Relaxed structures: Y2CoPdC

In Y2CoPdC, a fraction x of the Pd atoms was replaced by Au. Every composition used one cell of 15 atoms with 3 of these sites, and the atoms and the lattice relaxed.

Y2CoPdC (C2/m), relaxed in r2SCAN (VASP):
{"group": "C2/m", "cell": {"a": 7.021, "b": 7.022, "c": 3.574, "beta": 90.02}, "sites": [["C", "2c", 0, 0, 0.5], ["Co", "2a", 0, 0, 0], ["Pd", "2b", 0, 0.5, 0], ["Y", "4f", 0.25, 0.25, 0.5]]}

Y2CoPdC (C2/m), relaxed in PBEsol (VASP):
{"group": "C2/m", "cell": {"a": 6.94, "b": 6.939, "c": 3.561, "beta": 90.02}, "sites": [["C", "2c", 0, 0, 0.5], ["Co", "2a", 0, 0, 0], ["Pd", "2b", 0, 0.5, 0], ["Y", "4f", 0.25, 0.25, 0.5]]}

Y6Co3Pd2AuC3 (C2/m), relaxed in PBEsol (VASP):
{"group": "C2/m", "cell": {"a": 9.987, "b": 6.947, "c": 7.821, "beta": 107.16}, "sites": [["Au", "2c", 0, 0, 0.5], ["C", "2a", 0, 0, 0], ["C", "4i", 0.1669, 0.5, 0.6664], ["Co", "2d", 0, 0.5, 0.5], ["Co", "4i", 0.1658, 0, 0.1684], ["Pd", "4i", 0.1642, 0.5, 0.1683], ["Y", "4f", 0.25, 0.25, 0.5], ["Y", "8j", 0.0851, 0.2519, 0.8372]]}

Y6Co3PdAu2C3 (C2/m), relaxed in PBEsol (VASP):
{"group": "C2/m", "cell": {"a": 10.009, "b": 6.973, "c": 7.831, "beta": 106.98}, "sites": [["Au", "4i", 0.1691, 0, 0.6641], ["C", "2d", 0, 0.5, 0.5], ["C", "4i", 0.1664, 0, 0.167], ["Co", "2a", 0, 0, 0], ["Co", "4i", 0.1676, 0.5, 0.6647], ["Pd", "2b", 0, 0.5, 0], ["Y", "4e", 0.25, 0.25, 0], ["Y", "8j", 0.0808, 0.2515, 0.3292]]}

Y2CoAuC (Cmmm), relaxed in r2SCAN (VASP):
{"group": "Cmmm", "cell": {"a": 7.064, "b": 7.072, "c": 3.611}, "sites": [["Au", "2b", 0, 0.5, 0], ["C", "2d", 0, 0, 0.5], ["Co", "2a", 0, 0, 0], ["Y", "4f", 0.25, 0.25, 0.5]]}

Y2CoAuC (started in Cmmm), relaxed in PBEsol (VASP):
{"group": "C2/m", "cell": {"a": 6.982, "b": 6.992, "c": 3.597, "beta": 90.02}, "sites": [["Au", "2b", 0, 0.5, 0], ["C", "2c", 0, 0, 0.5], ["Co", "2a", 0, 0, 0], ["Y", "4f", 0.25, 0.25, 0.5]]}
